Relaxed structures: LiBa2ReN4

In LiBa2ReN4, one Ba atom in 8 (4-fold site) was replaced by Rb, Lu or Pb. All runs used one cell of 32 atoms, in which the atoms and the lattice relaxed.

LiBa2ReN4 (P21/m), relaxed in r2SCAN:
{"group": "P2_1/m", "cell": {"a": 6.54, "b": 6.002, "c": 7.484, "beta": 109.71}, "sites": [["Ba", "2e", 0.2353, 0.25, 0.0541], ["Ba", "2e", 0.3088, 0.25, 0.5784], ["Li", "2e", 0.1501, 0.75, 0.3644], ["N", "2e", 0.3727, 0.75, 0.0339], ["N", "2e", 0.3792, 0.75, 0.6344], ["N", "4f", 0.0321, 0.5077, 0.7348], ["Re", "2e", 0.2073, 0.75, 0.7862]]}

LiBa2ReN4 (P21/m), relaxed in PBEsol:
{"group": "P2_1/m", "cell": {"a": 6.494, "b": 5.947, "c": 7.329, "beta": 109.13}, "sites": [["Ba", "2e", 0.237, 0.25, 0.0567], ["Ba", "2e", 0.3028, 0.25, 0.5759], ["Li", "2e", 0.1576, 0.75, 0.3551], ["N", "2e", 0.3759, 0.75, 0.0407], ["N", "2e", 0.3819, 0.75, 0.6321], ["N", "4f", 0.0331, 0.5057, 0.7375], ["Re", "2e", 0.2095, 0.75, 0.7885]]}

LiBa2ReN4 (P21/m), relaxed in r2SCAN+rVV10:
{"group": "P2_1/m", "cell": {"a": 6.517, "b": 5.976, "c": 7.386, "beta": 109.26}, "sites": [["Ba", "2e", 0.2365, 0.25, 0.0565], ["Ba", "2e", 0.3069, 0.25, 0.577], ["Li", "2e", 0.1545, 0.75, 0.3578], ["N", "2e", 0.3719, 0.75, 0.0376], ["N", "2e", 0.3792, 0.75, 0.6324], ["N", "4f", 0.0315, 0.5073, 0.7363], ["Re", "2e", 0.2072, 0.75, 0.7873]]}

Rb substituting for Ba (4-fold site) in LiBa2ReN4 (P21/m), 1 in 8, spin-polarized, relaxed in r2SCAN:
32
Lattice="4.01 0 7.0578 -6.5677 6.0145 -0.0153 -6.5677 -6.0145 -0.0153" pbc="T T T"
N -10.853 -1.504 0.226
N -4.163 -1.504 0.214
Ba -5.184 -4.488 0.368
Ba -5.184 1.481 0.368
Re -8.496 1.541 1.516
Re -1.928 1.467 1.531
N -7.468 -3.11 1.887
N -0.909 0.024 1.904
N -7.468 0.103 1.887
N -7.477 2.983 1.889
Li -6.548 -1.504 2.509
N -3.443 -4.486 2.587
N -3.443 1.479 2.587
Li -6.499 4.511 2.563
Ba -9.668 -1.504 2.865
Ba -3.12 -1.504 3.044
Ba -5.999 1.487 4.069
Ba 0.569 1.521 4.085
N -5.767 -1.504 4.412
N -5.646 4.511 4.45
Li -2.581 -4.509 4.46
Li -2.581 1.501 4.46
N -1.581 -2.969 5.13
N -1.581 -0.038 5.13
N -8.253 -0.043 5.164
N -1.686 3.05 5.179
Re -7.239 -1.504 5.519
Re -0.598 -1.504 5.515
Rb -3.928 -1.504 6.598
Ba -3.945 4.511 6.653
N 1.613 1.404 6.84
N -4.955 1.604 6.825

Rb substituting for Ba (4-fold site) in LiBa2ReN4 (P21/m), 1 in 8, spin-polarized, relaxed in PBEsol:
32
Lattice="4.0262 0 6.9663 -6.519 5.9618 -0.0578 -6.519 -5.9618 -0.0578" pbc="T T T"
N -10.775 -1.49 0.206
N -4.137 -1.49 0.226
Ba -5.136 -4.445 0.345
Ba -5.136 1.464 0.345
Re -8.429 1.527 1.419
Re -1.91 1.454 1.477
N -7.393 -3.074 1.792
N -0.887 0.011 1.849
N -7.393 0.093 1.792
N -7.406 2.97 1.792
Li -6.415 -1.49 2.365
Li -6.356 4.471 2.409
N -3.422 -4.448 2.536
N -3.422 1.467 2.536
Ba -9.542 -1.49 2.774
Ba -3.046 -1.49 2.986
Ba -5.958 1.476 3.941
Ba 0.561 1.505 3.999
N -5.673 -1.49 4.291
N -5.553 4.471 4.324
Li -2.598 -4.469 4.421
Li -2.598 1.488 4.421
N -1.539 -2.955 5.045
N -8.159 -0.032 5.044
N -1.539 -0.026 5.045
N -1.64 3.013 5.102
Re -7.141 -1.49 5.401
Re -0.553 -1.49 5.431
Rb -3.865 -1.49 6.454
Ba -3.881 4.471 6.506
N -4.883 1.596 6.638
N 1.636 1.384 6.696

Rb substituting for Ba (4-fold site) in LiBa2ReN4 (P21/m), 1 in 8, spin-polarized, relaxed in r2SCAN+rVV10:
32
Lattice="4.0331 0 7.0048 -6.5437 5.9868 -0.0503 -6.5437 -5.9868 -0.0503" pbc="T T T"
N -10.827 -1.497 0.192
N -4.16 -1.497 0.221
Ba -5.161 -4.478 0.355
Ba -5.161 1.484 0.355
Re -8.453 1.533 1.445
Re -1.909 1.46 1.496
N -7.421 -3.093 1.809
N -7.421 0.099 1.809
N -7.433 2.972 1.822
N -0.889 0.022 1.873
Li -6.465 -1.497 2.398
Li -6.415 4.49 2.455
N -3.419 -4.47 2.555
N -3.419 1.477 2.555
Ba -9.604 -1.497 2.797
Ba -3.087 -1.497 3.008
Ba -5.964 1.482 3.983
Ba 0.58 1.511 4.033
N -5.713 -1.497 4.321
Li -2.59 -4.487 4.442
Li -2.59 1.494 4.442
N -5.602 4.49 4.361
N -1.557 -2.958 5.081
N -8.199 -0.041 5.071
N -1.557 -0.035 5.081
N -1.656 3.034 5.121
Re -7.183 -1.497 5.429
Re -0.573 -1.497 5.465
Rb -3.889 -1.497 6.495
Ba -3.897 4.49 6.546
N -4.89 1.604 6.7
N 1.653 1.389 6.75

Lu substituting for Ba (4-fold site) in LiBa2ReN4 (P21/m), 1 in 8, relaxed in r2SCAN:
32
Lattice="4.0192 0 6.9593 -6.4642 5.9892 -0.0824 -6.4642 -5.9892 -0.0824" pbc="T T T"
N -10.274 -1.497 0.168
Ba -5.094 -4.526 0.39
N -4.384 -1.497 0.411
Ba -5.094 1.531 0.39
N -7.4 -2.908 1.32
N -7.4 -0.087 1.32
Re -8.345 1.485 1.264
Re -1.881 1.51 1.346
N -7.286 2.89 1.717
Li -6.077 -1.497 1.76
N -0.822 0.104 1.799
N -9.759 1.394 2.444
Li -6.399 4.492 2.434
N -3.295 1.601 2.526
Ba -9.304 -1.497 2.813
Ba -2.996 -1.497 2.943
Ba 0.616 1.41 4.042
Ba -5.848 1.585 3.96
N -5.254 -1.497 4.433
Li -2.557 -4.54 4.477
N 0.645 -1.497 4.491
Li -2.557 1.545 4.477
N -7.839 -0.039 5.019
N -1.375 3.034 5.101
N -1.917 -2.908 5.282
N -1.917 -0.087 5.282
Re -6.821 -1.497 5.394
Re -0.824 -1.497 5.612
Lu -3.925 -1.497 6.518
N -4.857 1.741 6.522
Ba -3.915 4.492 6.453
N 1.607 1.253 6.605

Lu substituting for Ba (4-fold site) in LiBa2ReN4 (P21/m), 1 in 8, relaxed in PBEsol:
32
Lattice="4.0285 0 6.8828 -6.4028 5.9364 -0.1256 -6.4028 -5.9364 -0.1256" pbc="T T T"
N -10.181 -1.484 0.14
Ba -5.028 -4.469 0.359
N -4.29 -1.484 0.386
Ba -5.028 1.5 0.359
Re -8.255 1.467 1.173
N -7.305 -2.872 1.268
N -7.305 -0.097 1.268
Re -1.853 1.501 1.299
N -7.201 2.879 1.611
Li -5.976 -1.484 1.742
N -0.799 0.089 1.737
N -9.673 1.39 2.348
Li -6.245 4.452 2.282
N -3.271 1.578 2.473
Ba -9.201 -1.484 2.725
Ba -2.914 -1.484 2.882
Ba -5.815 1.564 3.836
Ba 0.588 1.404 3.961
N -5.178 -1.484 4.307
N 0.72 -1.484 4.387
Li -2.601 -4.506 4.465
Li -2.601 1.538 4.465
N -7.759 -0.032 4.917
N -1.356 3 5.042
N -1.843 -2.892 5.19
N -1.843 -0.076 5.19
Re -6.731 -1.484 5.288
Re -0.743 -1.484 5.513
N -4.744 1.695 6.338
Ba -3.826 4.452 6.307
Lu -3.834 -1.484 6.387
N 1.659 1.274 6.464

Lu substituting for Ba (4-fold site) in LiBa2ReN4 (P21/m), 1 in 8, relaxed in r2SCAN+rVV10:
32
Lattice="4.0328 0 6.9183 -6.4247 5.9617 -0.1173 -6.4247 -5.9617 -0.1173" pbc="T T T"
N -10.228 -1.49 0.136
Ba -5.042 -4.495 0.365
N -4.324 -1.49 0.379
Ba -5.042 1.514 0.365
Re -8.275 1.472 1.198
N -7.328 -2.889 1.294
N -7.328 -0.092 1.294
Re -1.85 1.509 1.316
N -7.223 2.883 1.638
Li -6.011 -1.49 1.757
N -0.798 0.098 1.755
Li -6.292 4.471 2.319
N -9.691 1.4 2.374
N -3.267 1.581 2.492
Ba -9.255 -1.49 2.755
Ba -2.94 -1.49 2.893
Ba -5.822 1.56 3.864
Ba 0.603 1.421 3.981
N -5.214 -1.49 4.343
N 0.689 -1.49 4.416
Li -2.596 -4.519 4.487
Li -2.596 1.538 4.487
N -7.795 -0.04 4.949
N -1.371 3.021 5.066
N -1.874 -2.895 5.227
N -1.874 -0.086 5.227
Re -6.77 -1.49 5.32
Re -0.772 -1.49 5.544
Ba -3.844 4.471 6.348
Lu -3.857 -1.49 6.433
N -4.751 1.69 6.399
N 1.673 1.291 6.516

Pb substituting for Ba (4-fold site) in LiBa2ReN4 (P21/m), 1 in 8, relaxed in r2SCAN:
32
Lattice="4.0427 0 6.9787 -6.5756 6.0079 -0.0406 -6.5756 -6.0079 -0.0406" pbc="T T T"
N -10.544 -1.502 0.143
N -4.277 -1.502 0.289
Ba -5.192 -4.431 0.379
Ba -5.192 1.428 0.379
Re -8.51 1.526 1.399
Re -1.934 1.478 1.439
N -7.528 -3.001 1.619
N -7.528 -0.003 1.619
N -7.438 2.921 1.815
N -0.862 0.083 1.855
Li -6.449 -1.502 2.267
N -9.983 1.493 2.508
N -3.408 1.511 2.549
Li -6.564 4.506 2.556
Ba -9.654 -1.502 2.887
Ba -3.116 -1.502 3.062
Ba -5.995 1.527 4.005
Ba 0.581 1.477 4.046
N -5.742 -1.502 4.223
Li -2.577 -4.513 4.441
Li -2.577 1.509 4.441
N 0.903 -1.502 4.454
N -1.596 -2.967 5.088
N -8.18 -0.052 5.108
N -1.596 -0.037 5.088
N -1.604 3.056 5.149
Re -7.136 -1.502 5.399
Re -0.625 -1.502 5.504
Ba -3.948 4.506 6.566
Pb -4.098 -1.502 6.712
N 1.604 1.318 6.705
N -4.971 1.686 6.665

Pb substituting for Ba (4-fold site) in LiBa2ReN4 (P21/m), 1 in 8, relaxed in PBEsol:
32
Lattice="4.0767 0 6.8967 -6.5089 5.954 -0.1109 -6.5089 -5.954 -0.1109" pbc="T T T"
N -10.461 -1.489 0.07
Ba -5.117 -4.427 0.338
N -4.271 -1.489 0.315
Ba -5.117 1.45 0.338
Re -8.402 1.507 1.266
Re -1.893 1.47 1.377
N -7.399 -2.976 1.501
N -7.399 -0.001 1.501
N -7.345 2.916 1.684
N -0.836 0.061 1.794
Li -6.203 -1.489 2.004
N -9.875 1.464 2.372
Li -6.398 4.466 2.388
N -3.366 1.513 2.483
Ba -9.465 -1.489 2.742
Ba -3.015 -1.489 2.972
Ba -5.935 1.515 3.84
Ba 0.574 1.462 3.951
N -5.597 -1.489 4.069
Li -2.612 -4.474 4.426
N 0.94 -1.489 4.384
Li -2.612 1.497 4.426
N -8.047 -0.039 4.94
N -1.56 -2.95 5.021
N -1.56 -0.027 5.021
N -1.538 3.016 5.051
Re -7.001 -1.489 5.236
Re -0.58 -1.489 5.437
N -4.827 1.66 6.437
Ba -3.847 4.466 6.382
Pb -3.976 -1.489 6.484
N 1.682 1.317 6.548

Pb substituting for Ba (4-fold site) in LiBa2ReN4 (P21/m), 1 in 8, relaxed in r2SCAN+rVV10:
32
Lattice="4.0845 0 6.9302 -6.5408 5.9794 -0.1 -6.5408 -5.9794 -0.1" pbc="T T T"
N -10.513 -1.495 0.067
Ba -5.143 -4.445 0.349
N -4.296 -1.495 0.302
Ba -5.143 1.456 0.349
Re -8.438 1.513 1.293
Re -1.897 1.477 1.393
N -7.446 -2.987 1.52
N -7.446 -0.002 1.52
N -7.376 2.914 1.711
N -0.835 0.076 1.811
Li -6.278 -1.495 2.059
N -9.908 1.474 2.404
Li -6.459 4.485 2.424
N -3.367 1.515 2.504
Ba -9.546 -1.495 2.778
Ba -3.054 -1.495 2.994
Ba -5.951 1.518 3.88
Ba 0.59 1.471 3.98
N -5.659 -1.495 4.098
Li -2.601 -4.491 4.44
N 0.921 -1.495 4.405
Li -2.601 1.501 4.44
N -1.575 -2.955 5.048
N -8.1 -0.049 4.979
N -1.575 -0.035 5.048
N -1.559 3.038 5.079
Re -7.054 -1.495 5.271
Re -0.599 -1.495 5.462
Ba -3.875 4.485 6.426
Pb -4.006 -1.495 6.547
N -4.851 1.664 6.503
N 1.689 1.326 6.603
